Relaxed structures: CsCdZn3As3

In CsCdZn3As3, one Zn atom in 12 (site 2 of 3) was replaced by Ga or Hg. All runs used one cell of 32 atoms, in which the atoms and the lattice relaxed.

CsCdZn3As3 (Pmm2), relaxed in BEEF-vdW (VASP):
{"group": "Pmm2", "cell": {"a": 4.326, "b": 4.425, "c": 10.934}, "sites": [["As", "1b", 0, 0.5, 0.5169], ["As", "1c", 0.5, 0, 0.2143], ["As", "1c", 0.5, 0, 0.7841], ["Cd", "1d", 0.5, 0.5, 0.356], ["Cs", "1b", 0, 0.5, 0.9982], ["Zn", "1a", 0, 0, 0.3433], ["Zn", "1a", 0, 0, 0.6573], ["Zn", "1d", 0.5, 0.5, 0.6646]]}

Ga substituting for Zn (site 2 of 3) in CsCdZn3As3 (Pmm2), 1 in 12, relaxed in r2SCAN (our DFT code):
{"group": "Fmm2", "cell": {"a": 8.835, "b": 16.903, "c": 21.235}, "sites": [["As", "8b", 0.25, 0.25, 0.4924], ["As", "8c", 0, 0.1202, 0.8623], ["As", "8c", 0, 0.1246, 0.1402], ["As", "8c", 0, 0.1265, 0.6423], ["As", "8c", 0, 0.1283, 0.3559], ["As", "8d", 0.2383, 0, 0.4902], ["Cd", "16e", 0.2486, 0.1236, 0.5731], ["Cs", "8b", 0.25, 0.25, 0.2499], ["Cs", "8d", 0.2493, 0, 0.2504], ["Ga", "4a", 0, 0, 0.9328], ["Zn", "4a", 0, 0, 0.076], ["Zn", "4a", 0, 0, 0.4175], ["Zn", "4a", 0, 0, 0.5797], ["Zn", "8c", 0, 0.248, 0.9242], ["Zn", "8c", 0, 0.2496, 0.0738], ["Zn", "16e", 0.2428, 0.1282, 0.4173]]}

Ga substituting for Zn (site 2 of 3) in CsCdZn3As3 (Pmm2), 1 in 12, relaxed in PBEsol (our DFT code):
{"group": "Fmm2", "cell": {"a": 8.731, "b": 16.769, "c": 20.829}, "sites": [["As", "8b", 0.25, 0.25, 0.4926], ["As", "8c", 0, 0.1191, 0.8605], ["As", "8c", 0, 0.1233, 0.1425], ["As", "8c", 0, 0.1274, 0.6466], ["As", "8c", 0, 0.1295, 0.3517], ["As", "8d", 0.2297, 0, 0.4906], ["Cd", "16e", 0.2473, 0.1238, 0.5743], ["Cs", "8b", 0.25, 0.25, 0.2493], ["Cs", "8d", 0.2495, 0, 0.25], ["Ga", "4a", 0, 0, 0.9351], ["Zn", "4a", 0, 0, 0.0731], ["Zn", "4a", 0, 0, 0.4125], ["Zn", "4a", 0, 0, 0.5829], ["Zn", "8c", 0, 0.2475, 0.9232], ["Zn", "8c", 0, 0.249, 0.0751], ["Zn", "16e", 0.2418, 0.1278, 0.4165]]}

Ga substituting for Zn (site 2 of 3) in CsCdZn3As3 (Pmm2), 1 in 12, relaxed in BEEF-vdW (VASP):
{"group": "Fmm2", "cell": {"a": 8.999, "b": 17.285, "c": 21.666}, "sites": [["As", "8b", 0.25, 0.25, 0.492], ["As", "8c", 0, 0.1202, 0.861], ["As", "8c", 0, 0.126, 0.1413], ["As", "8c", 0, 0.1273, 0.6428], ["As", "8c", 0, 0.1278, 0.3554], ["As", "8d", 0.2405, 0, 0.4902], ["Cd", "16e", 0.249, 0.1237, 0.5725], ["Cs", "8b", 0.25, 0.25, 0.2501], ["Cs", "8d", 0.2495, 0, 0.2509], ["Ga", "4a", 0, 0, 0.9326], ["Zn", "4a", 0, 0, 0.0809], ["Zn", "4a", 0, 0, 0.4186], ["Zn", "4a", 0, 0, 0.583], ["Zn", "8c", 0, 0.2478, 0.9227], ["Zn", "8c", 0, 0.2497, 0.0727], ["Zn", "16e", 0.2432, 0.1278, 0.4169]]}

Ga substituting for Zn (site 2 of 3) in CsCdZn3As3 (Pmm2), 1 in 12, relaxed in r2SCAN+rVV10 (our DFT code):
{"group": "Fmm2", "cell": {"a": 8.78, "b": 16.798, "c": 20.948}, "sites": [["As", "8b", 0.25, 0.25, 0.4924], ["As", "8c", 0, 0.1197, 0.861], ["As", "8c", 0, 0.1238, 0.1417], ["As", "8c", 0, 0.1268, 0.6449], ["As", "8c", 0, 0.1288, 0.3536], ["As", "8d", 0.2345, 0, 0.4903], ["Cd", "16e", 0.248, 0.1237, 0.5741], ["Cs", "8b", 0.25, 0.25, 0.2495], ["Cs", "8d", 0.2493, 0, 0.2502], ["Ga", "4a", 0, 0, 0.9334], ["Zn", "4a", 0, 0, 0.0742], ["Zn", "4a", 0, 0, 0.415], ["Zn", "4a", 0, 0, 0.5811], ["Zn", "8c", 0, 0.2478, 0.9236], ["Zn", "8c", 0, 0.2493, 0.0749], ["Zn", "16e", 0.2423, 0.128, 0.4166]]}

Hg substituting for Zn (site 2 of 3) in CsCdZn3As3 (Pmm2), 1 in 12, relaxed in r2SCAN (our DFT code):
{"group": "Fmm2", "cell": {"a": 8.66, "b": 17.027, "c": 21.702}, "sites": [["As", "8b", 0.25, 0.25, 0.495], ["As", "8c", 0, 0.1215, 0.143], ["As", "8c", 0, 0.1217, 0.6422], ["As", "8c", 0, 0.125, 0.3597], ["As", "8c", 0, 0.1416, 0.8563], ["As", "8d", 0.246, 0, 0.4922], ["Cd", "16e", 0.2494, 0.1246, 0.0729], ["Cs", "8b", 0.25, 0.25, 0.2477], ["Cs", "8d", 0.2478, 0, 0.2493], ["Hg", "4a", 0, 0, 0.8967], ["Zn", "4a", 0, 0, 0.0722], ["Zn", "4a", 0, 0, 0.4198], ["Zn", "4a", 0, 0, 0.569], ["Zn", "8c", 0, 0.2438, 0.4293], ["Zn", "8c", 0, 0.2498, 0.0878], ["Zn", "16e", 0.2498, 0.1269, 0.9192]]}

Hg substituting for Zn (site 2 of 3) in CsCdZn3As3 (Pmm2), 1 in 12, relaxed in PBEsol (our DFT code):
{"group": "Fmm2", "cell": {"a": 8.596, "b": 16.926, "c": 21.084}, "sites": [["As", "8b", 0.25, 0.25, 0.0067], ["As", "8c", 0, 0.1232, 0.3552], ["As", "8c", 0, 0.125, 0.1457], ["As", "8c", 0, 0.1258, 0.8534], ["As", "8c", 0, 0.1357, 0.6463], ["As", "8d", 0.2336, 0, 0.0066], ["Cd", "16e", 0.2491, 0.1246, 0.9263], ["Cs", "8b", 0.25, 0.25, 0.252], ["Cs", "8d", 0.248, 0, 0.7484], ["Hg", "4a", 0, 0, 0.5831], ["Zn", "4a", 0, 0, 0.0836], ["Zn", "4a", 0, 0, 0.4238], ["Zn", "4a", 0, 0, 0.9194], ["Zn", "8c", 0, 0.2459, 0.0769], ["Zn", "8c", 0, 0.2493, 0.4194], ["Zn", "16e", 0.2489, 0.1269, 0.0832]]}

Hg substituting for Zn (site 2 of 3) in CsCdZn3As3 (Pmm2), 1 in 12, relaxed in BEEF-vdW (VASP):
{"group": "Fmm2", "cell": {"a": 8.885, "b": 17.411, "c": 22.007}, "sites": [["As", "8b", 0.25, 0.25, 0.495], ["As", "8c", 0, 0.1208, 0.1434], ["As", "8c", 0, 0.1209, 0.6424], ["As", "8c", 0, 0.1253, 0.3595], ["As", "8c", 0, 0.1427, 0.8561], ["As", "8d", 0.2462, 0, 0.4916], ["Cd", "16e", 0.2493, 0.1246, 0.0729], ["Cs", "8b", 0.25, 0.25, 0.2482], ["Cs", "8d", 0.248, 0, 0.2494], ["Hg", "4a", 0, 0, 0.8975], ["Zn", "4a", 0, 0, 0.0703], ["Zn", "4a", 0, 0, 0.4191], ["Zn", "4a", 0, 0, 0.5668], ["Zn", "8c", 0, 0.2434, 0.4309], ["Zn", "8c", 0, 0.2498, 0.0896], ["Zn", "16e", 0.2494, 0.1275, 0.9184]]}

Hg substituting for Zn (site 2 of 3) in CsCdZn3As3 (Pmm2), 1 in 12, relaxed in r2SCAN+rVV10 (our DFT code):
{"group": "Fmm2", "cell": {"a": 8.598, "b": 16.937, "c": 21.375}, "sites": [["As", "8b", 0.25, 0.25, 0.4945], ["As", "8c", 0, 0.1223, 0.1449], ["As", "8c", 0, 0.1229, 0.6445], ["As", "8c", 0, 0.1247, 0.357], ["As", "8c", 0, 0.1399, 0.8541], ["As", "8d", 0.2434, 0, 0.4926], ["Cd", "16e", 0.2495, 0.1244, 0.0735], ["Cs", "8b", 0.25, 0.25, 0.2476], ["Cs", "8d", 0.2497, 0, 0.7504], ["Hg", "4a", 0, 0, 0.9029], ["Zn", "4a", 0, 0, 0.075], ["Zn", "4a", 0, 0, 0.4188], ["Zn", "4a", 0, 0, 0.5733], ["Zn", "8c", 0, 0.2445, 0.4264], ["Zn", "8c", 0, 0.2496, 0.0857], ["Zn", "16e", 0.2498, 0.1271, 0.4178]]}
